Relaxed structures: MgIn8Bi6

In MgIn8Bi6, one Bi atom in 12 was replaced by Sb or Pb. All runs used one cell of 30 atoms, in which the atoms and the lattice relaxed.

MgIn8Bi6 (R-3), relaxed in r2SCAN (our DFT code):
{"group": "R-3", "cell": {"a": 8.617, "c": 22.591}, "sites": [["Bi", "18f", 0.0035, 0.325, 0.0697], ["In", "6c", 0, 0, 0.3323], ["In", "18f", 0.0041, 0.3289, 0.2102], ["Mg", "3a", 0, 0, 0]]}

MgIn8Bi6 (R-3), relaxed in PBEsol (our DFT code):
{"group": "R-3", "cell": {"a": 8.651, "c": 21.499}, "sites": [["Bi", "18f", 0.0045, 0.3283, 0.0659], ["In", "6c", 0, 0, 0.3309], ["In", "18f", 0.0024, 0.3286, 0.2121], ["Mg", "3a", 0, 0, 0]]}

MgIn8Bi6 (R-3), relaxed in BEEF-vdW (VASP):
{"group": "R-3", "cell": {"a": 8.867, "c": 22.711}, "sites": [["Bi", "18f", 0.0051, 0.3231, 0.0672], ["In", "6c", 0, 0, 0.3313], ["In", "18f", 0.0052, 0.3273, 0.2106], ["Mg", "3a", 0, 0, 0]]}

Sb substituting for Bi in MgIn8Bi6 (R-3), 1 in 12, relaxed in r2SCAN (our DFT code):
30
Lattice="-8.6214 0.0013 -0.0032 4.3119 -7.4426 0.0019 -4.3057 -2.481 15.0176" pbc="T T T"
Bi 1.566 -7.47 1.553
Bi -2.96 -5.003 1.577
Bi -7.218 -2.406 1.576
In -1.363 -7.403 2.746
In -5.808 -4.924 2.769
In -1.434 -2.55 2.77
In 1.48 -7.472 4.725
In -2.934 -5.011 4.737
In -7.189 -2.397 4.737
Bi -1.366 -7.378 5.946
Bi -5.841 -4.928 5.931
Bi -1.423 -2.572 5.932
In -4.316 -7.445 7.479
Mg -0.004 -4.952 7.513
In -4.31 -2.483 7.543
Bi -7.198 -7.355 9.1
Bi -2.787 -4.994 9.101
Bi -7.26 -2.54 9.11
In -1.423 -7.507 10.315
In -5.687 -4.928 10.313
In -10.12 -2.45 10.258
In -7.18 -7.384 12.282
In -2.807 -4.985 12.278
In -7.247 -2.52 12.277
Sb -10.133 -2.45 13.327
Bi -1.417 -7.544 13.486
Bi -5.671 -4.894 13.485
Mg -12.754 -2.477 14.926
In -4.366 -7.539 15.016
In -8.672 -4.871 14.963

Sb substituting for Bi in MgIn8Bi6 (R-3), 1 in 12, relaxed in PBEsol (our DFT code):
30
Lattice="-8.6573 0.0159 -0.0063 4.3424 -7.4714 -0.0003 -4.3137 -2.4733 14.2991" pbc="T T T"
In -0.055 -5.08 0.02
Bi 1.604 -7.493 1.392
Bi -2.974 -4.971 1.409
Bi -7.248 -2.447 1.407
In -1.366 -7.422 2.532
In -5.813 -4.928 2.614
In -1.429 -2.547 2.608
In 1.504 -7.487 4.535
In -2.93 -5.024 4.543
In -7.218 -2.408 4.546
Bi -1.357 -7.414 5.716
Bi -5.831 -4.928 5.743
Bi -1.438 -2.563 5.733
In -4.305 -7.462 7.085
Mg 0.001 -4.969 7.171
In -4.322 -2.467 7.201
Bi -7.191 -7.375 8.578
Bi -2.826 -5 8.583
Bi -7.261 -2.507 8.591
In -10.138 -2.448 9.723
In -1.403 -7.493 9.777
In -5.717 -4.925 9.787
In -7.2 -7.411 11.731
In -2.827 -4.977 11.733
In -7.248 -2.503 11.73
Sb -10.135 -2.435 12.76
Bi -1.422 -7.524 12.924
Bi -5.705 -4.919 12.93
In -8.699 -4.852 14.232
Mg -12.809 -2.456 14.202

Sb substituting for Bi in MgIn8Bi6 (R-3), 1 in 12, relaxed in BEEF-vdW (VASP):
30
Lattice="-8.8481 0.0029 -0.0032 4.4266 -7.6577 0.0006 -4.4185 -2.5491 15.1346" pbc="T T T"
In -0.077 -5.227 0.02
Bi 1.677 -7.692 1.499
Bi -3.075 -5.152 1.533
Bi -7.435 -2.47 1.529
In -1.378 -7.612 2.734
In -5.985 -5.047 2.797
In -1.481 -2.653 2.799
In 1.544 -7.694 4.759
In -3.021 -5.165 4.778
In -7.373 -2.441 4.778
Bi -1.376 -7.57 6.041
Bi -6.016 -5.059 6.038
Bi -1.455 -2.668 6.039
In -4.42 -7.655 7.521
Mg -8.853 -5.088 7.572
In -4.428 -2.547 7.615
Bi -7.392 -7.544 9.112
Bi -2.839 -5.136 9.113
Bi -7.467 -2.626 9.127
In -10.402 -2.506 10.33
In -1.462 -7.729 10.397
In -5.826 -5.065 10.396
In -7.37 -7.579 12.385
In -2.871 -5.135 12.381
In -7.434 -2.594 12.377
Sb -10.413 -2.513 13.458
Bi -1.452 -7.778 13.668
Bi -5.811 -5.021 13.665
Mg -13.067 -2.548 15.002
In -8.911 -4.987 15.08

Pb substituting for Bi in MgIn8Bi6 (R-3), 1 in 12, relaxed in r2SCAN (our DFT code):
30
Lattice="-8.5616 0.0152 -0.0061 4.2937 -7.3861 0.0007 -4.2688 -2.4478 15.2221" pbc="T T T"
Bi -7.144 -2.372 1.55
Bi 1.489 -7.41 1.59
Bi -2.905 -4.965 1.553
In -1.382 -7.341 2.834
In -5.738 -4.882 2.819
In -1.407 -2.51 2.824
In 1.492 -7.412 4.773
In -2.893 -4.938 4.761
In -7.137 -2.4 4.755
Bi -1.347 -7.323 6.015
Bi -5.771 -4.886 6.011
Bi -1.402 -2.529 6.02
In -4.253 -7.357 7.597
Mg -8.542 -4.902 7.619
In -4.285 -2.449 7.647
Bi -7.135 -7.273 9.167
Bi -2.76 -4.925 9.188
Bi -7.187 -2.495 9.196
In -1.402 -7.418 10.429
In -5.645 -4.865 10.435
In -10.017 -2.403 10.56
In -7.066 -7.407 12.374
In -2.735 -4.854 12.397
In -7.279 -2.486 12.417
Bi -1.386 -7.456 13.57
Bi -5.626 -4.857 13.574
Pb -10.045 -2.418 13.859
In -8.512 -4.944 15.141
In -4.221 -7.329 15.199
Mg -4.361 -2.451 15.211

Pb substituting for Bi in MgIn8Bi6 (R-3), 1 in 12, relaxed in PBEsol (our DFT code):
30
Lattice="-8.65 0.0101 -0.0187 4.3337 -7.3626 0.0068 -4.2913 -2.4425 14.5363" pbc="T T T"
Mg 4.24 -7.369 0.049
Bi 1.454 -7.394 1.44
Bi -2.903 -4.927 1.403
Bi -7.189 -2.383 1.402
In -5.763 -4.898 2.634
In -1.402 -7.321 2.687
In -1.393 -2.477 2.667
In 1.473 -7.382 4.593
In -2.911 -4.91 4.58
In -7.23 -2.411 4.574
Bi -1.375 -7.321 5.829
Bi -5.8 -4.88 5.794
Bi -1.425 -2.492 5.84
In -4.287 -7.325 7.247
Mg -8.612 -4.894 7.241
In -4.333 -2.457 7.322
Bi -7.183 -7.283 8.669
Bi -2.768 -4.905 8.702
Bi -7.261 -2.479 8.697
In -1.382 -7.405 9.919
In -5.673 -4.856 9.907
In -10.093 -2.402 10.056
In -7.145 -7.374 11.842
In -2.763 -4.852 11.874
In -7.351 -2.485 11.882
Bi -1.388 -7.445 13.038
Bi -5.664 -4.849 13.025
Pb -10.141 -2.41 13.311
In -8.581 -4.939 14.402
In -4.244 -7.302 14.514

Pb substituting for Bi in MgIn8Bi6 (R-3), 1 in 12, relaxed in BEEF-vdW (VASP):
30
Lattice="-8.8472 0.0253 0.0075 4.4452 -7.6295 -0.0096 -4.4325 -2.5148 15.2435" pbc="T T T"
Mg 4.281 -7.639 0.085
Bi 1.488 -7.663 1.524
Bi -3.004 -5.158 1.49
Bi -7.368 -2.387 1.501
In -5.946 -5.039 2.781
In -1.455 -2.586 2.781
In -1.426 -7.557 2.865
In 1.539 -7.665 4.787
In -3.019 -5.094 4.786
In -7.383 -2.458 4.789
Bi -1.382 -7.534 6.096
Bi -6 -5.034 6.068
Bi -1.452 -2.628 6.07
In -4.415 -7.589 7.592
Mg -8.828 -5.029 7.63
In -4.426 -2.532 7.677
Bi -7.399 -7.451 9.125
Bi -2.818 -5.101 9.143
Bi -7.451 -2.578 9.149
In -1.452 -7.682 10.422
In -5.81 -4.988 10.422
In -10.377 -2.452 10.558
In -7.288 -7.596 12.412
In -2.788 -5.036 12.435
In -7.572 -2.572 12.46
Bi -1.415 -7.753 13.628
Bi -5.775 -4.955 13.631
Pb -10.437 -2.468 14.022
In -8.782 -5.133 15.1
In -4.349 -7.501 15.208
